Tetragonal Hf5W4 from first principles

This crystal was modelled from Nb5W4 (I4/mmm) by replacing Nb by Hf.

VASP relaxed the cell in r2SCAN, with PBE PAW potentials (Hf_pv, W_sv), a 450 eV cutoff, Gaussian smearing of 0.1 eV. A copy was also relaxed with PBEsol (VASP) and the machine-learned potential PET-OMAD-S.

Computing times, on virtual CPUs of a shared Intel Xeon server
Method | k-points | One run
r2SCAN (VASP) | 10×10×10 | not given
r2SCAN (GPAW) | 10×10×10 | 18 min on 8 CPUs
PBEsol (VASP) | 10×10×10 | not given
PET-OMAD-S | n/a | under 1 s on 1 CPU
One run is the wall time to compute the 9-atom cell from scratch, at fixed geometry with those k-points, plus any analysis of its bands, orbitals and charges, which differs between methods.

The density of states is a broadened average over interpolated bands, and can be 20% or more from the value at the Fermi level itself.

The crystal is tetragonal, I4/mmm (No. 139), with a = 10.179 Å, c = 3.297 Å. Its sites are Hf 2a (0, 0, 0), 8i (0, 0.3189, 0); W 8h (0.3221, 0.3221, 0).

Method | Formation energy (eV/atom) | Volume per atom (Å³) | Bulk modulus (GPa) | Density of states at E_F (states/eV per atom)
r2SCAN | 0.088 | 18.98 | n/a | 1.11
PBEsol | 0.069 | 18.47 | n/a | 1.14
PET-OMAD-S | 0.076 | 18.58 | 140 | n/a

It has no band gap in r2SCAN, and the states at the Fermi level are mainly Hf d and W d.

At 0 K, PET-OMAD-S finds no imaginary vibration in a supercell of 36 atoms. In r2SCAN it is unstable against its elements.